Relaxed structures: TaMnNiRh

A uniaxial stress strained TaMnNiRh along [001]. Positive strain is tensile. The atoms and the rest of the lattice relaxed, so that the only stress is the imposed one.

TaMnNiRh (I-4m2), -0.75% uniaxial strain along [001], spin-polarized, relaxed in PBEsol:
{"group": "I-4m2", "cell": {"a": 3.745, "c": 7.494}, "sites": [["Mn", "2b", 0, 0, 0.5], ["Ni", "2d", 0, 0.5, 0.75], ["Rh", "2c", 0, 0.5, 0.25], ["Ta", "2a", 0, 0, 0]]}

TaMnNiRh (I-4m2), -0.75% uniaxial strain along [001], spin-polarized, relaxed in HSE06 (doubtful: it relaxed to a cell whose proportions differ from the given one's by over 8%):
{"group": "I-4m2", "cell": {"a": 3.987, "c": 7.137}, "sites": [["Mn", "2b", 0, 0, 0.5], ["Ni", "2d", 0, 0.5, 0.75], ["Rh", "2c", 0, 0.5, 0.25], ["Ta", "2a", 0, 0, 0]]}

TaMnNiRh (I-4m2), +0.75% uniaxial strain along [001], spin-polarized, relaxed in PBEsol:
{"group": "I-4m2", "cell": {"a": 3.723, "c": 7.607}, "sites": [["Mn", "2b", 0, 0, 0.5], ["Ni", "2d", 0, 0.5, 0.75], ["Rh", "2c", 0, 0.5, 0.25], ["Ta", "2a", 0, 0, 0]]}

TaMnNiRh (I-4m2), +0.75% uniaxial strain along [001], spin-polarized, relaxed in HSE06 (doubtful: it relaxed to a cell whose proportions differ from the given one's by over 8%):
{"group": "I-4m2", "cell": {"a": 3.962, "c": 7.245}, "sites": [["Mn", "2b", 0, 0, 0.5], ["Ni", "2d", 0, 0.5, 0.75], ["Rh", "2c", 0, 0.5, 0.25], ["Ta", "2a", 0, 0, 0]]}

TaMnNiRh (I-4m2), +1.5% uniaxial strain along [001], spin-polarized, relaxed in PBEsol:
{"group": "I-4m2", "cell": {"a": 3.713, "c": 7.664}, "sites": [["Mn", "2b", 0, 0, 0.5], ["Ni", "2d", 0, 0.5, 0.75], ["Rh", "2c", 0, 0.5, 0.25], ["Ta", "2a", 0, 0, 0]]}

TaMnNiRh (I-4m2), +1.5% uniaxial strain along [001], spin-polarized, relaxed in HSE06 (doubtful: it relaxed to a cell whose proportions differ from the given one's by over 8%):
{"group": "I-4m2", "cell": {"a": 3.951, "c": 7.299}, "sites": [["Mn", "2b", 0, 0, 0.5], ["Ni", "2d", 0, 0.5, 0.75], ["Rh", "2c", 0, 0.5, 0.25], ["Ta", "2a", 0, 0, 0]]}

TaMnNiRh (I-4m2), +1.5% uniaxial strain along [001], other dimensions held, spin-polarized, relaxed in PBEsol:
{"group": "I-4m2", "cell": {"a": 3.734, "c": 7.664}, "sites": [["Mn", "2b", 0, 0, 0.5], ["Ni", "2d", 0, 0.5, 0.75], ["Rh", "2c", 0, 0.5, 0.25], ["Ta", "2a", 0, 0, 0]]}

TaMnNiRh (I-4m2), +1.5% uniaxial strain along [001], other dimensions held, spin-polarized, relaxed in HSE06 (doubtful: it relaxed to a cell whose proportions differ from the given one's by over 8%):
{"group": "I-4m2", "cell": {"a": 3.974, "c": 7.299}, "sites": [["Mn", "2b", 0, 0, 0.5], ["Ni", "2d", 0, 0.5, 0.75], ["Rh", "2c", 0, 0.5, 0.25], ["Ta", "2a", 0, 0, 0]]}
